NaAuSe (Cmcm)

NaAuSe was derived from KAuSe (Cmcm) by replacing K by Na.

How was it computed?
We optimised the atoms and lattice with plane-wave HSE06 in VASP, keeping the symmetry. For comparison we relaxed it with r2SCAN (VASP), the machine-learned potential PET-MAD-S 1.6 and PBEsol (Quantum ESPRESSO).

Computing times, on virtual CPUs of a shared Intel Xeon server
Method | k-points | One run
HSE06 (VASP) | 4×4×3 | not given
PBEsol (Quantum ESPRESSO) | 5×5×4 | 2.8 min on 2 CPUs
r2SCAN (VASP) | 5×5×4 | not given
HSEsol (VASP) | 3×3×2 | not given
PET-MAD-S 1.6 | n/a | under 1 s on 1 CPU
One run is the wall time to compute the 6-atom cell from scratch, at fixed geometry with those k-points, plus any analysis of its bands, orbitals and charges, which differs between methods. Semilocal runs correct the energies, forces and stresses of HSE06 (VASP) for a coarse k-mesh, and a single run's time leaves them out.

The HSE06 k-mesh is coarse, which can put its gap about 0.05 eV off.

Where are the atoms?
Orthorhombic, Cmcm (No. 63), with a = 5.745 Å, b = 7.332 Å, c = 7.449 Å
Na 4c (0, 0.632, 1/4)
Se 4c (0, 0.213, 1/4)
Au 4a (0, 0, 0)

What is known of its stability?
At 0 K, PBEsol in the program VASP finds a vibration that is very soft or unstable, though BEEF-vdW in the program VASP finds no imaginary vibration at the zone centre.

What does the calculation predict?
Property | HSE06 | r2SCAN | PET-MAD-S 1.6 | PBEsol
Band gap (eV) | 2.72 | 2.13 | n/a | 1.56
Formation energy (eV/atom) | −0.708 | −0.727 | −0.731 | −0.554
Volume per atom (Å³) | 26.15 | 25.12 | 25.36 | 24.13
Bulk modulus (GPa) | n/a | n/a | 20 | n/a
Harmonic-mean electron mass (m_e) | n/a | n/a | n/a | 0.328
Harmonic-mean hole mass (m_e) | n/a | 0.71 | n/a | 0.60

In HSE06 the gap is indirect; the valence edge is mainly Se p and Au d. BEEF-vdW in the program VASP disagrees on the harmonic-mean electron mass, giving 0.522 m_e. Local-orbital LDA in the program SIESTA disagrees on the volume per atom, giving 21.88 Å³.